Relaxed structures: RuNiGeSi

Biaxial strain was applied to RuNiGeSi in the (010) plane. Positive strain is tensile. Indices refer to the conventional cell of the ordered crystal (P21/m). The atoms and the rest of the lattice relaxed, so that the only stress is the imposed one.

RuNiGeSi (P21/m), +1.5% biaxial strain in the (010) plane, relaxed in PBE (VASP):
{"group": "P2_1/m", "cell": {"a": 5.682, "b": 3.047, "c": 6.451, "beta": 90.87}, "sites": [["Ge", "2e", 0.3124, 0.25, 0.0701], ["Ni", "2e", 0.4951, 0.25, 0.6803], ["Ru", "2e", 0.0041, 0.25, 0.7939], ["Si", "2e", 0.1874, 0.75, 0.5525]]}

RuNiGeSi (P21/m), +3% biaxial strain in the (010) plane, relaxed in PBE (VASP):
{"group": "P2_1/m", "cell": {"a": 5.765, "b": 3.004, "c": 6.546, "beta": 90.87}, "sites": [["Ge", "2e", 0.3099, 0.25, 0.0693], ["Ni", "2e", 0.4967, 0.25, 0.6786], ["Ru", "2e", 0.0058, 0.25, 0.7934], ["Si", "2e", 0.1876, 0.75, 0.5512]]}

RuNiGeSi (P21/m), +4.5% biaxial strain in the (010) plane, relaxed in PBE (VASP):
{"group": "P2_1/m", "cell": {"a": 5.849, "b": 2.967, "c": 6.641, "beta": 90.87}, "sites": [["Ge", "2e", 0.3072, 0.25, 0.0698], ["Ni", "2e", 0.4987, 0.25, 0.6765], ["Ru", "2e", 0.0079, 0.25, 0.793], ["Si", "2e", 0.188, 0.75, 0.5504]]}

RuNiGeSi (P21/m), +4.5% biaxial strain in the (010) plane, other dimensions held, relaxed in PBE (VASP):
{"group": "P2_1/m", "cell": {"a": 5.849, "b": 3.096, "c": 6.641, "beta": 90.87}, "sites": [["Ge", "2e", 0.305, 0.25, 0.0747], ["Ni", "2e", 0.4996, 0.75, 0.3219], ["Ru", "2e", 0.009, 0.25, 0.7915], ["Si", "2e", 0.1867, 0.75, 0.5531]]}
